Relaxed structures: Al4P3As

A uniaxial stress strained Al4P3As along [001]. Positive strain is tensile. The atoms and the rest of the lattice relaxed, so that the only stress is the imposed one.

Al4P3As (I-42m), relaxed in LDA (GPAW):
{"group": "I-42m", "cell": {"a": 5.486, "c": 10.968}, "sites": [["Al", "8i", 0.2443, 0.2443, 0.1271], ["As", "2b", 0, 0, 0.5], ["P", "2a", 0, 0, 0], ["P", "4d", 0, 0.5, 0.25]]}

Al4P3As (I-42m), -1.2% uniaxial strain along [001], relaxed in r2SCAN (VASP):
{"group": "I-42m", "cell": {"a": 5.544, "c": 10.909}, "sites": [["Al", "8i", 0.2444, 0.2444, 0.1271], ["As", "2b", 0, 0, 0.5], ["P", "2a", 0, 0, 0], ["P", "4d", 0, 0.5, 0.25]]}

Al4P3As (I-42m), -1.2% uniaxial strain along [001], relaxed in PBEsol (VASP):
{"group": "I-42m", "cell": {"a": 5.545, "c": 10.909}, "sites": [["Al", "8i", 0.2441, 0.2441, 0.1272], ["As", "2b", 0, 0, 0.5], ["P", "2a", 0, 0, 0], ["P", "4d", 0, 0.5, 0.25]]}

Al4P3As (I-42m), -1.2% uniaxial strain along [001], relaxed in LDA (GPAW):
{"group": "I-42m", "cell": {"a": 5.508, "c": 10.836}, "sites": [["Al", "8i", 0.2443, 0.2443, 0.1271], ["As", "2b", 0, 0, 0.5], ["P", "2a", 0, 0, 0], ["P", "4d", 0, 0.5, 0.25]]}

Al4P3As (I-42m), +1.2% uniaxial strain along [001], relaxed in r2SCAN (VASP):
{"group": "I-42m", "cell": {"a": 5.501, "c": 11.174}, "sites": [["Al", "8i", 0.2443, 0.2443, 0.1271], ["As", "2b", 0, 0, 0.5], ["P", "2a", 0, 0, 0], ["P", "4d", 0, 0.5, 0.25]]}

Al4P3As (I-42m), +1.2% uniaxial strain along [001], relaxed in PBEsol (VASP):
{"group": "I-42m", "cell": {"a": 5.5, "c": 11.174}, "sites": [["Al", "8i", 0.244, 0.244, 0.1272], ["As", "2b", 0, 0, 0.5], ["P", "2a", 0, 0, 0], ["P", "4d", 0, 0.5, 0.25]]}

Al4P3As (I-42m), +1.2% uniaxial strain along [001], relaxed in LDA (GPAW):
{"group": "I-42m", "cell": {"a": 5.463, "c": 11.099}, "sites": [["Al", "8i", 0.2443, 0.2443, 0.1271], ["As", "2b", 0, 0, 0.5], ["P", "2a", 0, 0, 0], ["P", "4d", 0, 0.5, 0.25]]}

Al4P3As (I-42m), +2.4% uniaxial strain along [001], relaxed in r2SCAN (VASP):
{"group": "I-42m", "cell": {"a": 5.481, "c": 11.306}, "sites": [["Al", "8i", 0.2443, 0.2443, 0.127], ["As", "2b", 0, 0, 0.5], ["P", "2a", 0, 0, 0], ["P", "4d", 0, 0.5, 0.25]]}

Al4P3As (I-42m), +2.4% uniaxial strain along [001], relaxed in PBEsol (VASP):
{"group": "I-42m", "cell": {"a": 5.479, "c": 11.306}, "sites": [["Al", "8i", 0.244, 0.244, 0.1271], ["As", "2b", 0, 0, 0.5], ["P", "2a", 0, 0, 0], ["P", "4d", 0, 0.5, 0.25]]}

Al4P3As (I-42m), +2.4% uniaxial strain along [001], relaxed in LDA (GPAW):
{"group": "I-42m", "cell": {"a": 5.442, "c": 11.231}, "sites": [["Al", "8i", 0.2443, 0.2443, 0.127], ["As", "2b", 0, 0, 0.5], ["P", "2a", 0, 0, 0], ["P", "4d", 0, 0.5, 0.25]]}

Al4P3As (I-42m), +2.4% uniaxial strain along [001], other dimensions held, relaxed in r2SCAN (VASP):
{"group": "I-42m", "cell": {"a": 5.522, "c": 11.306}, "sites": [["Al", "8i", 0.2443, 0.2443, 0.127], ["As", "2b", 0, 0, 0.5], ["P", "2a", 0, 0, 0], ["P", "4d", 0, 0.5, 0.25]]}

Al4P3As (I-42m), +2.4% uniaxial strain along [001], other dimensions held, relaxed in PBEsol (VASP):
{"group": "I-42m", "cell": {"a": 5.522, "c": 11.306}, "sites": [["Al", "8i", 0.244, 0.244, 0.1271], ["As", "2b", 0, 0, 0.5], ["P", "2a", 0, 0, 0], ["P", "4d", 0, 0.5, 0.25]]}

Al4P3As (I-42m), +2.4% uniaxial strain along [001], other dimensions held, relaxed in LDA (GPAW):
{"group": "I-42m", "cell": {"a": 5.486, "c": 11.231}, "sites": [["Al", "8i", 0.2443, 0.2443, 0.127], ["As", "2b", 0, 0, 0.5], ["P", "2a", 0, 0, 0], ["P", "4d", 0, 0.5, 0.25]]}
